Relaxed structures: PbZn3S4

In PbZn3S4, every S atom was replaced by Se or Te. Each began in the structure of PbZn3S4, and the atoms and the lattice relaxed within its symmetry.

PbZn3S4 (P-43m), relaxed in HSE06 (our DFT code):
{"group": "P-43m", "cell": {"a": 5.723}, "sites": [["Pb", "1a", 0, 0, 0], ["S", "4e", 0.2783, 0.2783, 0.2783], ["Zn", "3c", 0, 0.5, 0.5]]}

PbZn3S4 (P-43m), relaxed in AM05+U (VASP):
{"group": "P-43m", "cell": {"a": 5.638}, "sites": [["Pb", "1a", 0, 0, 0], ["S", "4e", 0.2805, 0.2805, 0.2805], ["Zn", "3c", 0, 0.5, 0.5]]}

PbZn3S4 (P-43m), relaxed in r2SCAN+rVV10+SOC (our DFT code):
{"group": "P-43m", "cell": {"a": 5.665}, "sites": [["Pb", "1a", 0, 0, 0], ["S", "4e", 0.2795, 0.2795, 0.2795], ["Zn", "3c", 0, 0.5, 0.5]]}

PbZn3S4 (P-43m), relaxed in TM (VASP):
{"group": "P-43m", "cell": {"a": 5.664}, "sites": [["Pb", "1a", 0, 0, 0], ["S", "4e", 0.2803, 0.2803, 0.2803], ["Zn", "3c", 0, 0.5, 0.5]]}

PbZn3S4 (P-43m), relaxed in HISS+SOC (our DFT code):
{"group": "P-43m", "cell": {"a": 5.685}, "sites": [["Pb", "1a", 0, 0, 0], ["S", "4e", 0.2785, 0.2785, 0.2785], ["Zn", "3c", 0, 0.5, 0.5]]}

PbZn3S4 (P-43m), relaxed in optB88-vdW (CP2K):
{"group": "P-43m", "cell": {"a": 5.758}, "sites": [["Pb", "1a", 0, 0, 0], ["S", "4e", 0.2791, 0.2791, 0.2791], ["Zn", "3c", 0, 0.5, 0.5]]}

PbZn3Se4 (P-43m), relaxed in PBEsol (our DFT code):
{"group": "P-43m", "cell": {"a": 5.927}, "sites": [["Pb", "1a", 0, 0, 0], ["Se", "4e", 0.2776, 0.2776, 0.2776], ["Zn", "3c", 0, 0.5, 0.5]]}

PbZn3Se4 (P-43m), relaxed in r2SCAN (our DFT code):
{"group": "P-43m", "cell": {"a": 5.968}, "sites": [["Pb", "1a", 0, 0, 0], ["Se", "4e", 0.2773, 0.2773, 0.2773], ["Zn", "3c", 0, 0.5, 0.5]]}

PbZn3Se4 (P-43m), relaxed in r2SCAN+rVV10+SOC (our DFT code):
{"group": "P-43m", "cell": {"a": 5.935}, "sites": [["Pb", "1a", 0, 0, 0], ["Se", "4e", 0.2775, 0.2775, 0.2775], ["Zn", "3c", 0, 0.5, 0.5]]}

PbZn3Se4 (P-43m), relaxed in TM (VASP):
{"group": "P-43m", "cell": {"a": 5.932}, "sites": [["Pb", "1a", 0, 0, 0], ["Se", "4e", 0.2784, 0.2784, 0.2784], ["Zn", "3c", 0, 0.5, 0.5]]}

PbZn3Se4 (P-43m), relaxed in HISS+SOC (our DFT code):
{"group": "P-43m", "cell": {"a": 5.957}, "sites": [["Pb", "1a", 0, 0, 0], ["Se", "4e", 0.2767, 0.2767, 0.2767], ["Zn", "3c", 0, 0.5, 0.5]]}

PbZn3Se4 (P-43m), relaxed in optB88-vdW (CP2K):
{"group": "P-43m", "cell": {"a": 6.053}, "sites": [["Pb", "1a", 0, 0, 0], ["Se", "4e", 0.2763, 0.2763, 0.2763], ["Zn", "3c", 0, 0.5, 0.5]]}

PbZn3Te4 (P-43m), relaxed in HSE06 (our DFT code):
{"group": "P-43m", "cell": {"a": 6.443}, "sites": [["Pb", "1a", 0, 0, 0], ["Te", "4e", 0.2741, 0.2741, 0.2741], ["Zn", "3c", 0, 0.5, 0.5]]}

PbZn3Te4 (P-43m), relaxed in AM05+U (VASP):
{"group": "P-43m", "cell": {"a": 6.372}, "sites": [["Pb", "1a", 0, 0, 0], ["Te", "4e", 0.2755, 0.2755, 0.2755], ["Zn", "3c", 0, 0.5, 0.5]]}

PbZn3Te4 (P-43m), relaxed in r2SCAN+rVV10+SOC (our DFT code):
{"group": "P-43m", "cell": {"a": 6.377}, "sites": [["Pb", "1a", 0, 0, 0], ["Te", "4e", 0.2749, 0.2749, 0.2749], ["Zn", "3c", 0, 0.5, 0.5]]}

PbZn3Te4 (P-43m), relaxed in HISS+SOC (our DFT code):
{"group": "P-43m", "cell": {"a": 6.402}, "sites": [["Pb", "1a", 0, 0, 0], ["Te", "4e", 0.2743, 0.2743, 0.2743], ["Zn", "3c", 0, 0.5, 0.5]]}

PbZn3Te4 (P-43m), relaxed in optB88-vdW (CP2K):
{"group": "P-43m", "cell": {"a": 6.513}, "sites": [["Pb", "1a", 0, 0, 0], ["Te", "4e", 0.2737, 0.2737, 0.2737], ["Zn", "3c", 0, 0.5, 0.5]]}

PbZn3Se4 (P-43m), held on the lattice of PbZn3S4, relaxed in HSE06 (our DFT code):
{"group": "P-43m", "cell": {"a": 5.723}, "sites": [["Pb", "1a", 0, 0, 0], ["Se", "4e", 0.2784, 0.2784, 0.2784], ["Zn", "3c", 0, 0.5, 0.5]]}

PbZn3Se4 (P-43m), held on the lattice of PbZn3S4, relaxed in PBEsol (our DFT code):
{"group": "P-43m", "cell": {"a": 5.652}, "sites": [["Pb", "1a", 0, 0, 0], ["Se", "4e", 0.2795, 0.2795, 0.2795], ["Zn", "3c", 0, 0.5, 0.5]]}

PbZn3Se4 (P-43m), held on the lattice of PbZn3S4, relaxed in r2SCAN (our DFT code):
{"group": "P-43m", "cell": {"a": 5.693}, "sites": [["Pb", "1a", 0, 0, 0], ["Se", "4e", 0.279, 0.279, 0.279], ["Zn", "3c", 0, 0.5, 0.5]]}

PbZn3Se4 (P-43m), held on the lattice of PbZn3S4, relaxed in r2SCAN+rVV10+SOC (our DFT code):
{"group": "P-43m", "cell": {"a": 5.665}, "sites": [["Pb", "1a", 0, 0, 0], ["Se", "4e", 0.2791, 0.2791, 0.2791], ["Zn", "3c", 0, 0.5, 0.5]]}

PbZn3Se4 (P-43m), held on the lattice of PbZn3S4, relaxed in TM (VASP):
{"group": "P-43m", "cell": {"a": 5.664}, "sites": [["Pb", "1a", 0, 0, 0], ["Se", "4e", 0.2799, 0.2799, 0.2799], ["Zn", "3c", 0, 0.5, 0.5]]}

PbZn3Se4 (P-43m), held on the lattice of PbZn3S4, relaxed in HISS+SOC (our DFT code):
{"group": "P-43m", "cell": {"a": 5.685}, "sites": [["Pb", "1a", 0, 0, 0], ["Se", "4e", 0.2783, 0.2783, 0.2783], ["Zn", "3c", 0, 0.5, 0.5]]}

PbZn3Se4 (P-43m), held on the lattice of PbZn3S4, relaxed in optB88-vdW (CP2K):
{"group": "P-43m", "cell": {"a": 5.758}, "sites": [["Pb", "1a", 0, 0, 0], ["Se", "4e", 0.2779, 0.2779, 0.2779], ["Zn", "3c", 0, 0.5, 0.5]]}
